Relaxed structures: Ga7N2P3As2

One point defect at a time was put into Ga7N2P3As2: Ga vacancy (site 6 of 7); N interstitial. The perfect cell has 28 atoms. Its lattice was held, and the atoms relaxed.

Ga7N2P3As2 (P1), relaxed in r2SCAN:
28
Lattice="-6.1497 1.8567 -0.0336 0 7.4268 0 1.0577 -3.7134 -10.9892" pbc="T T T"
P 0.53 -1.857 -9.955
P 0.53 1.857 -9.955
Ga -1.825 -1.857 -9.639
Ga -1.825 1.856 -9.639
P -2.306 0 -8.282
P -2.306 3.713 -8.282
Ga -4.604 0 -7.922
Ga -4.604 3.713 -7.922
As -5.109 1.857 -6.533
As -5.109 5.57 -6.533
Ga -1.338 0 -6.089
Ga -1.338 3.713 -6.089
N -1.745 1.857 -5.152
N -1.745 5.571 -5.152
Ga -3.633 1.856 -4.608
Ga -3.633 5.57 -4.608
Ga -0.686 1.857 -3.484
Ga -0.686 5.571 -3.484
P -4.449 3.713 -3.449
P -4.449 7.426 -3.449
As -1.15 0.001 -2.045
As -1.15 3.714 -2.045
Ga -3.476 3.713 -1.3
Ga -3.476 7.427 -1.3
N -3.886 1.856 -0.356
N -3.886 5.57 -0.356
Ga -5.835 1.857 -0.121
Ga -5.835 5.57 -0.121

Ga7N2P3As2 (P1), relaxed in PBEsol:
28
Lattice="-6.1422 1.8517 -0.0348 0 7.4066 0 1.0542 -3.7033 -10.9692" pbc="T T T"
P 0.521 -1.852 -9.942
P 0.521 1.852 -9.942
Ga -1.827 -1.852 -9.624
Ga -1.827 1.851 -9.624
P -2.303 0 -8.267
P -2.303 3.703 -8.267
Ga -4.6 0 -7.914
Ga -4.6 3.703 -7.914
As -5.106 1.852 -6.511
As -5.106 5.555 -6.511
Ga -1.346 0 -6.073
Ga -1.346 3.703 -6.073
N -1.742 1.853 -5.152
N -1.742 5.556 -5.152
Ga -3.622 1.851 -4.594
Ga -3.622 5.554 -4.594
Ga -0.681 1.853 -3.492
Ga -0.681 5.556 -3.492
P -4.445 3.703 -3.437
P -4.445 7.406 -3.437
As -1.15 0.001 -2.042
As -1.15 3.705 -2.042
Ga -3.476 3.703 -1.285
Ga -3.476 7.406 -1.285
N -3.878 1.851 -0.358
N -3.878 5.554 -0.358
Ga -5.823 1.851 -0.128
Ga -5.823 5.555 -0.128

Ga7N2P3As2 (P1), relaxed in r2SCAN+D3(BJ):
28
Lattice="-6.1247 1.8482 -0.035 0 7.3928 0 1.0507 -3.6964 -10.939" pbc="T T T"
P 0.525 -1.848 -9.911
P 0.525 1.848 -9.911
Ga -1.818 -1.848 -9.594
Ga -1.818 1.848 -9.594
P -2.298 0 -8.244
P -2.298 3.696 -8.244
Ga -4.588 0 -7.887
Ga -4.588 3.696 -7.887
As -5.092 1.848 -6.501
As -5.092 5.545 -6.501
Ga -1.337 0 -6.062
Ga -1.337 3.696 -6.062
N -1.739 1.849 -5.134
N -1.739 5.545 -5.134
Ga -3.619 1.848 -4.586
Ga -3.619 5.544 -4.586
Ga -0.682 1.849 -3.472
Ga -0.682 5.545 -3.472
P -4.431 3.696 -3.43
P -4.431 7.392 -3.43
As -1.148 0.001 -2.037
As -1.148 3.697 -2.037
Ga -3.462 3.696 -1.29
Ga -3.462 7.392 -1.29
N -3.868 1.848 -0.357
N -3.868 5.544 -0.357
Ga -5.811 1.848 -0.125
Ga -5.811 5.544 -0.125

A neutral Ga vacancy (site 6 of 7) in Ga7N2P3As2 (P1), 28-atom cell, spin-polarized, relaxed in r2SCAN:
27
Lattice="-6.1497 1.8567 -0.0336 0 7.4268 0 1.0577 -3.7134 -10.9892" pbc="T T T"
P 0.528 -1.892 -9.886
P 0.536 1.89 -9.872
Ga -1.839 -1.855 -9.69
Ga -1.849 1.858 -9.647
P -2.315 -0.015 -8.298
P -2.263 3.731 -8.282
Ga -4.582 -0.101 -7.818
Ga -4.54 3.823 -7.82
As -5.12 1.874 -6.579
Ga -1.36 -0.073 -6.087
Ga -1.279 3.795 -6.076
As -4.954 5.554 -6.102
N -1.57 5.573 -5.261
N -1.754 1.835 -5.174
Ga -3.635 1.847 -4.676
P -4.503 3.74 -3.596
Ga -0.729 5.576 -3.566
Ga -0.694 1.837 -3.534
P -4.51 7.419 -3.548
As -1.183 -0.016 -2.024
As -1.174 3.716 -2.018
Ga -3.538 3.758 -1.385
Ga -3.539 7.395 -1.366
N -3.912 1.859 -0.407
N -3.918 5.571 -0.369
Ga -5.844 1.855 -0.128
Ga -5.857 5.571 -0.056

A neutral Ga vacancy (site 6 of 7) in Ga7N2P3As2 (P1), 28-atom cell, spin-polarized, relaxed in PBEsol:
27
Lattice="-6.1422 1.8517 -0.0348 0 7.4066 0 1.0542 -3.7033 -10.9692" pbc="T T T"
P 0.52 -1.894 -9.854
P 0.537 1.898 -9.824
Ga -1.848 -1.853 -9.703
Ga -1.853 1.855 -9.634
P -2.329 -0.023 -8.294
P -2.245 3.727 -8.26
Ga -4.592 -0.114 -7.771
Ga -4.52 3.836 -7.763
As -5.131 1.875 -6.543
Ga -1.387 -0.067 -6.081
Ga -1.274 3.77 -6.041
As -4.9 5.54 -5.924
N -1.598 5.556 -5.257
N -1.771 1.833 -5.172
Ga -3.653 1.841 -4.627
P -4.476 3.826 -3.672
Ga -0.673 1.827 -3.554
Ga -0.7 5.569 -3.585
P -4.476 7.283 -3.641
As -1.184 -0.017 -2.028
As -1.167 3.709 -2.006
Ga -3.545 3.766 -1.411
Ga -3.557 7.356 -1.403
N -3.913 1.848 -0.451
N -3.913 5.56 -0.379
Ga -5.837 1.849 -0.134
Ga -5.848 5.56 -0.033

A neutral Ga vacancy (site 6 of 7) in Ga7N2P3As2 (P1), 28-atom cell, spin-polarized, relaxed in r2SCAN+D3(BJ):
27
Lattice="-6.1247 1.8482 -0.035 0 7.3928 0 1.0507 -3.6964 -10.939" pbc="T T T"
P 0.526 -1.888 -9.829
P 0.541 1.891 -9.806
Ga -1.835 -1.848 -9.666
Ga -1.84 1.851 -9.604
P -2.311 -0.019 -8.268
P -2.24 3.718 -8.239
Ga -4.566 -0.101 -7.758
Ga -4.506 3.809 -7.754
As -5.113 1.868 -6.541
Ga -1.371 -0.068 -6.06
Ga -1.284 3.764 -6.024
As -4.919 5.531 -5.991
N -1.76 1.832 -5.15
N -1.586 5.546 -5.232
Ga -3.642 1.839 -4.637
P -4.478 3.779 -3.636
Ga -0.717 5.554 -3.55
P -4.479 7.315 -3.605
Ga -0.688 1.829 -3.519
As -1.178 -0.016 -2.025
As -1.166 3.701 -2.005
Ga -3.524 3.756 -1.403
Ga -3.531 7.343 -1.393
N -3.9 1.846 -0.438
N -3.9 5.549 -0.376
Ga -5.823 1.847 -0.133
Ga -5.834 5.549 -0.04

A neutral N interstitial in Ga7N2P3As2 (P1), 28-atom cell, spin-polarized, relaxed in r2SCAN:
29
Lattice="-6.1497 1.8567 -0.0336 0 7.4268 0 1.0577 -3.7134 -10.9892" pbc="T T T"
P 0.598 1.915 -10.043
P 0.802 -1.906 -9.907
Ga -1.611 -2.012 -9.815
Ga -1.753 2.014 -9.843
P -1.903 0.007 -8.768
P -2.315 3.717 -8.299
Ga -4.636 3.724 -7.978
Ga -4.638 -0.005 -7.687
N -2.738 0.01 -7.377
As -5.335 1.934 -6.553
As -5.192 5.485 -6.492
Ga -1.402 3.684 -6.053
Ga -1.546 0.013 -5.905
N -1.858 1.911 -5.081
N -1.78 5.511 -5.086
Ga -3.77 1.907 -4.651
Ga -3.673 5.516 -4.608
Ga -0.762 1.884 -3.453
Ga -0.682 5.535 -3.464
P -4.461 7.418 -3.542
P -4.525 3.721 -3.423
As -1.089 -0.009 -2.055
As -1.134 3.715 -1.995
Ga -3.436 7.42 -1.444
Ga -3.447 3.727 -1.344
N -3.741 1.781 -0.486
N -3.862 5.648 -0.498
Ga -5.662 1.85 -0.179
Ga -5.778 5.58 -0.124

A neutral N interstitial in Ga7N2P3As2 (P1), 28-atom cell, spin-polarized, relaxed in PBEsol:
29
Lattice="-6.1422 1.8517 -0.0348 0 7.4066 0 1.0542 -3.7033 -10.9692" pbc="T T T"
P 0.577 1.924 -10.037
P 0.77 -1.912 -9.898
Ga -1.642 -1.968 -9.8
Ga -1.767 1.985 -9.813
P -1.655 0.019 -8.635
P -2.317 3.718 -8.3
Ga -4.638 3.707 -7.984
Ga -4.604 -0.016 -7.716
N -2.737 -0.002 -7.386
As -5.346 1.919 -6.542
As -5.194 5.462 -6.474
Ga -1.418 3.682 -6.058
Ga -1.578 0.011 -5.881
N -1.861 1.925 -5.083
N -1.787 5.479 -5.087
Ga -3.769 1.913 -4.654
Ga -3.673 5.484 -4.598
Ga -0.764 1.896 -3.47
Ga -0.676 5.51 -3.483
P -4.459 7.398 -3.541
P -4.535 3.705 -3.393
As -1.098 -0.008 -2.059
As -1.142 3.712 -1.973
Ga -3.447 7.395 -1.434
Ga -3.457 3.718 -1.303
N -3.743 1.778 -0.495
N -3.867 5.627 -0.488
Ga -5.657 1.848 -0.207
Ga -5.775 5.564 -0.114

A neutral N interstitial in Ga7N2P3As2 (P1), 28-atom cell, spin-polarized, relaxed in r2SCAN+D3(BJ):
29
Lattice="-6.1247 1.8482 -0.035 0 7.3928 0 1.0507 -3.6964 -10.939" pbc="T T T"
P 0.592 1.908 -9.999
P 0.8 -1.9 -9.862
Ga -1.6 -2.004 -9.77
Ga -1.748 2.007 -9.797
P -1.89 0.007 -8.725
P -2.308 3.702 -8.26
Ga -4.621 3.709 -7.945
Ga -4.626 -0.006 -7.654
N -2.733 0.008 -7.341
As -5.321 1.926 -6.525
As -5.176 5.458 -6.46
Ga -1.401 3.668 -6.027
Ga -1.544 0.013 -5.873
N -1.854 1.904 -5.061
N -1.773 5.483 -5.066
Ga -3.76 1.901 -4.633
Ga -3.659 5.488 -4.587
Ga -0.676 5.507 -3.451
P -4.442 7.384 -3.527
Ga -0.76 1.877 -3.44
P -4.509 3.704 -3.403
As -1.083 -0.009 -2.048
As -1.132 3.698 -1.985
Ga -3.419 7.386 -1.439
Ga -3.434 3.711 -1.332
N -3.72 1.774 -0.486
N -3.846 5.622 -0.498
Ga -5.635 1.841 -0.185
Ga -5.756 5.555 -0.126
